Relaxed structures: Nb3VCrN5

In Nb3VCrN5, every Nb atom was replaced by Ta or W. Each began in the structure of Nb3VCrN5, and the atoms and the lattice relaxed within its symmetry.

Nb3VCrN5 (R3m), spin-polarized, unstable to distortion according to a learned potential, relaxed in r2SCAN:
{"group": "R3m", "cell": {"a": 3.092, "c": 36.739}, "sites": [["Cr", "3a", 0, 0, 0.9012], ["N", "3a", 0, 0, 0.0022], ["N", "3a", 0, 0, 0.2032], ["N", "3a", 0, 0, 0.3989], ["N", "3a", 0, 0, 0.5982], ["N", "3a", 0, 0, 0.8001], ["Nb", "3a", 0, 0, 0.1], ["Nb", "3a", 0, 0, 0.3014], ["Nb", "3a", 0, 0, 0.4992], ["V", "3a", 0, 0, 0.6955]]}

Nb3VCrN5 (R3m), spin-polarized, unstable to distortion according to a learned potential, relaxed in PBEsol:
{"group": "R3m", "cell": {"a": 3.032, "c": 36.499}, "sites": [["Cr", "3a", 0, 0, 0.0998], ["N", "3a", 0, 0, 0.1993], ["N", "3a", 0, 0, 0.4023], ["N", "3a", 0, 0, 0.6038], ["N", "3a", 0, 0, 0.7949], ["N", "3a", 0, 0, 0.9982], ["Nb", "3a", 0, 0, 0.4977], ["Nb", "3a", 0, 0, 0.7], ["Nb", "3a", 0, 0, 0.9014], ["V", "3a", 0, 0, 0.3025]]}

Nb3VCrN5 (R3m), spin-polarized, unstable to distortion according to a learned potential, relaxed in HISS:
{"group": "R3m", "cell": {"a": 3.085, "c": 36.686}, "sites": [["Cr", "3a", 0, 0, 0.9008], ["N", "3a", 0, 0, 0.203], ["N", "3a", 0, 0, 0.4013], ["N", "3a", 0, 0, 0.5977], ["N", "3a", 0, 0, 0.8001], ["N", "3a", 0, 0, 0.9993], ["Nb", "3a", 0, 0, 0.1016], ["Nb", "3a", 0, 0, 0.3008], ["Nb", "3a", 0, 0, 0.498], ["V", "3a", 0, 0, 0.6973]]}

Nb3VCrN5 (R3m), spin-polarized, unstable to distortion according to a learned potential, relaxed in HSE06:
{"group": "R3m", "cell": {"a": 3.091, "c": 36.461}, "sites": [["Cr", "3a", 0, 0, 0.0989], ["N", "3a", 0, 0, 0.2], ["N", "3a", 0, 0, 0.4018], ["N", "3a", 0, 0, 0.5999], ["N", "3a", 0, 0, 0.7969], ["N", "3a", 0, 0, 0.9988], ["Nb", "3a", 0, 0, 0.502], ["Nb", "3a", 0, 0, 0.6984], ["Nb", "3a", 0, 0, 0.8992], ["V", "3a", 0, 0, 0.3041]]}

Ta3VCrN5 (R3m), spin-polarized, unstable to distortion according to a learned potential, relaxed in PBEsol:
{"group": "R3m", "cell": {"a": 3.051, "c": 36.216}, "sites": [["Cr", "3a", 0, 0, 0.8982], ["N", "3a", 0, 0, 0.0014], ["N", "3a", 0, 0, 0.2049], ["N", "3a", 0, 0, 0.3978], ["N", "3a", 0, 0, 0.599], ["N", "3a", 0, 0, 0.8016], ["Ta", "3a", 0, 0, 0.099], ["Ta", "3a", 0, 0, 0.3005], ["Ta", "3a", 0, 0, 0.5026], ["V", "3a", 0, 0, 0.695]]}

Ta3VCrN5 (R3m), spin-polarized, unstable to distortion according to a learned potential, relaxed in HISS:
{"group": "R3m", "cell": {"a": 3.087, "c": 36.65}, "sites": [["Cr", "3a", 0, 0, 0.0989], ["N", "3a", 0, 0, 0.0015], ["N", "3a", 0, 0, 0.1996], ["N", "3a", 0, 0, 0.402], ["N", "3a", 0, 0, 0.5985], ["N", "3a", 0, 0, 0.7971], ["Ta", "3a", 0, 0, 0.5016], ["Ta", "3a", 0, 0, 0.6998], ["Ta", "3a", 0, 0, 0.8983], ["V", "3a", 0, 0, 0.3026]]}

Ta3VCrN5 (R3m), spin-polarized, unstable to distortion according to a learned potential, relaxed in HSE06:
{"group": "R3m", "cell": {"a": 3.095, "c": 36.454}, "sites": [["Cr", "3a", 0, 0, 0.9013], ["N", "3a", 0, 0, 0.0001], ["N", "3a", 0, 0, 0.203], ["N", "3a", 0, 0, 0.4003], ["N", "3a", 0, 0, 0.5984], ["N", "3a", 0, 0, 0.8002], ["Ta", "3a", 0, 0, 0.1008], ["Ta", "3a", 0, 0, 0.3012], ["Ta", "3a", 0, 0, 0.4986], ["V", "3a", 0, 0, 0.696]]}

W3VCrN5 (R3m), spin-polarized, not the ground state, unstable to distortion according to a learned potential, relaxed in PBEsol:
{"group": "R3m", "cell": {"a": 2.837, "c": 40.538}, "sites": [["Cr", "3a", 0, 0, 0.9014], ["N", "3a", 0, 0, 0.0011], ["N", "3a", 0, 0, 0.2047], ["N", "3a", 0, 0, 0.3962], ["N", "3a", 0, 0, 0.5978], ["N", "3a", 0, 0, 0.8002], ["V", "3a", 0, 0, 0.6983], ["W", "3a", 0, 0, 0.0974], ["W", "3a", 0, 0, 0.2993], ["W", "3a", 0, 0, 0.5036]]}

W3VCrN5 (R3m), spin-polarized, not the ground state, unstable to distortion according to a learned potential, relaxed in HSE06:
{"group": "R3m", "cell": {"a": 2.861, "c": 40.534}, "sites": [["Cr", "3a", 0, 0, 0.0988], ["N", "3a", 0, 0, 0.1998], ["N", "3a", 0, 0, 0.4024], ["N", "3a", 0, 0, 0.6036], ["N", "3a", 0, 0, 0.7955], ["N", "3a", 0, 0, 0.9987], ["V", "3a", 0, 0, 0.3012], ["W", "3a", 0, 0, 0.4971], ["W", "3a", 0, 0, 0.7001], ["W", "3a", 0, 0, 0.9027]]}

W3VCrN5 (R3m), held on the lattice of Nb3VCrN5, relaxed in r2SCAN:
{"group": "R3m", "cell": {"a": 3.092, "c": 36.738}, "sites": [["Cr", "3a", 0, 0, 0.1093], ["N", "3a", 0, 0, 0.1952], ["N", "3a", 0, 0, 0.3979], ["N", "3a", 0, 0, 0.6012], ["N", "3a", 0, 0, 0.7923], ["N", "3a", 0, 0, 0.9975], ["V", "3a", 0, 0, 0.3093], ["W", "3a", 0, 0, 0.4957], ["W", "3a", 0, 0, 0.6991], ["W", "3a", 0, 0, 0.9025]]}

W3VCrN5 (R3m), held on the lattice of Nb3VCrN5, relaxed in PBEsol:
{"group": "R3m", "cell": {"a": 3.032, "c": 36.499}, "sites": [["Cr", "3a", 0, 0, 0.8913], ["N", "3a", 0, 0, 0.0027], ["N", "3a", 0, 0, 0.2085], ["N", "3a", 0, 0, 0.3975], ["N", "3a", 0, 0, 0.6016], ["N", "3a", 0, 0, 0.8043], ["V", "3a", 0, 0, 0.6917], ["W", "3a", 0, 0, 0.0971], ["W", "3a", 0, 0, 0.3009], ["W", "3a", 0, 0, 0.5043]]}

W3VCrN5 (R3m), held on the lattice of Nb3VCrN5, relaxed in HISS:
{"group": "R3m", "cell": {"a": 3.086, "c": 36.684}, "sites": [["Cr", "3a", 0, 0, 0.8907], ["N", "3a", 0, 0, 0.0013], ["N", "3a", 0, 0, 0.2059], ["N", "3a", 0, 0, 0.3991], ["N", "3a", 0, 0, 0.602], ["N", "3a", 0, 0, 0.806], ["V", "3a", 0, 0, 0.6895], ["W", "3a", 0, 0, 0.0984], ["W", "3a", 0, 0, 0.3014], ["W", "3a", 0, 0, 0.5058]]}

W3VCrN5 (R3m), held on the lattice of Nb3VCrN5, relaxed in HSE06:
{"group": "R3m", "cell": {"a": 3.091, "c": 36.463}, "sites": [["Cr", "3a", 0, 0, 0.8908], ["N", "3a", 0, 0, 0.002], ["N", "3a", 0, 0, 0.2071], ["N", "3a", 0, 0, 0.3989], ["N", "3a", 0, 0, 0.6017], ["N", "3a", 0, 0, 0.8053], ["V", "3a", 0, 0, 0.69], ["W", "3a", 0, 0, 0.098], ["W", "3a", 0, 0, 0.3011], ["W", "3a", 0, 0, 0.505]]}
